Relaxed structures: ZrSn2S6

In ZrSn2S6, every Sn atom was replaced by Ti, Hf or W. Each began in the structure of ZrSn2S6, and the atoms and the lattice relaxed within its symmetry.

ZrSn2S6 (P-3m1), relaxed in rev-vdW-DF2 (Quantum ESPRESSO):
{"group": "P-3m1", "cell": {"a": 3.676, "c": 17.573}, "sites": [["S", "2d", "1/3", "2/3", 0.2481], ["S", "2d", "1/3", "2/3", 0.5829], ["S", "2d", "1/3", "2/3", 0.9172], ["Sn", "2c", 0, 0, 0.3326], ["Zr", "1a", 0, 0, 0]]}

ZrTi2S6 (P-3m1), relaxed in rev-vdW-DF2 (Quantum ESPRESSO):
{"group": "P-3m1", "cell": {"a": 3.491, "c": 17.116}, "sites": [["S", "2d", "1/3", "2/3", 0.2557], ["S", "2d", "1/3", "2/3", 0.5827], ["S", "2d", "1/3", "2/3", 0.91], ["Ti", "2c", 0, 0, 0.3365], ["Zr", "1a", 0, 0, 0]]}

ZrHf2S6 (P-3m1), relaxed in rev-vdW-DF2 (Quantum ESPRESSO):
{"group": "P-3m1", "cell": {"a": 3.634, "c": 17.514}, "sites": [["Hf", "2c", 0, 0, 0.3333], ["S", "2d", "1/3", "2/3", 0.2506], ["S", "2d", "1/3", "2/3", 0.5839], ["S", "2d", "1/3", "2/3", 0.9158], ["Zr", "1a", 0, 0, 0]]}

ZrTi2S6 (P-3m1), held on the lattice of ZrSn2S6, relaxed in rev-vdW-DF2 (Quantum ESPRESSO):
{"group": "P-3m1", "cell": {"a": 3.676, "c": 17.586}, "sites": [["S", "2d", "1/3", "2/3", 0.2627], ["S", "2d", "1/3", "2/3", 0.5885], ["S", "2d", "1/3", "2/3", 0.9169], ["Ti", "2c", 0, 0, 0.3371], ["Zr", "1a", 0, 0, 0]]}
